Relaxed structures: Al3PAs2

One point defect at a time was put into Al3PAs2: Al interstitial; Li interstitial. The perfect cell has 30 atoms. Its lattice was held, and the atoms relaxed.

A neutral Al interstitial in Al3PAs2 (Imm2), 30-atom cell, relaxed in PBE (VASP):
31
Lattice="6.0015 -2.8258 5.9981 -6.0015 2.8258 5.9981 -8.0019 -5.6517 0" pbc="T T T"
Al -7.973 -5.577 1.925
As -1.997 -1.323 1.894
Al -1.991 -2.682 3.909
As -7.992 -4.263 4.005
As -0.001 -4.267 3.986
As -3.997 -4.243 4.01
Al -9.978 -2.83 4.031
Al 1.963 -2.776 4.038
As -4.001 1.418 4.022
Al -6.018 -2.808 4.093
P -1.983 -6.982 5.998
Al -4.209 -5.84 5.998
Al 0.207 -5.817 5.998
Al -2.006 -4.328 5.998
P -9.866 -1.488 5.998
P 1.837 -1.462 5.998
P -5.977 -1.398 5.998
P -2.031 -1.439 5.998
Al -7.956 -0.071 5.998
Al -3.998 -0.067 5.998
Al -0.077 -0.06 5.998
Al -6.018 -2.808 7.903
As -7.992 -4.263 7.991
As -0.001 -4.267 8.01
As -3.997 -4.243 7.986
Al -9.978 -2.83 7.965
Al 1.963 -2.776 7.958
As -4.001 1.418 7.974
Al -1.991 -2.682 8.087
Al -7.973 -5.577 10.071
As -1.997 -1.323 10.102

A neutral Li interstitial in Al3PAs2 (Imm2), 30-atom cell, relaxed in PBE (VASP):
31
Lattice="6.0015 -2.8258 5.9981 -6.0015 2.8258 5.9981 -8.0019 -5.6517 0" pbc="T T T"
Al -8.029 -5.634 2
As -2.025 -1.423 2.048
As -8.013 -4.268 4.062
As -4.031 -4.252 4.059
As -0.054 -4.237 4.062
Al -10.03 -2.876 4.107
Al -6.032 -2.81 4.108
Al -2.063 -2.781 4.107
Al 1.977 -2.756 4.102
As -4.041 1.377 4.06
Al -4.036 -5.759 6.013
P -6.014 -1.424 6.045
P -2.025 -1.413 6.047
Al -0.028 -0.087 6.047
P -2.042 -7.078 6.057
Al -0.07 -5.74 6.086
P -10.028 -1.427 6.05
P 1.968 -1.416 6.06
Al -7.988 -0.087 6.089
Al -4.024 -0.088 6.052
As -8.041 -4.26 8.029
As -4.025 -4.277 8.017
As -0.015 -4.26 8.049
Al -10.034 -2.815 8.012
Al -6.061 -2.813 7.966
Al -1.994 -2.809 7.963
Al 1.976 -2.809 7.989
As -4.029 1.401 8.024
Al -7.992 -5.601 10.101
Li -4.028 -2.846 10.061
As -1.997 -1.412 10.061
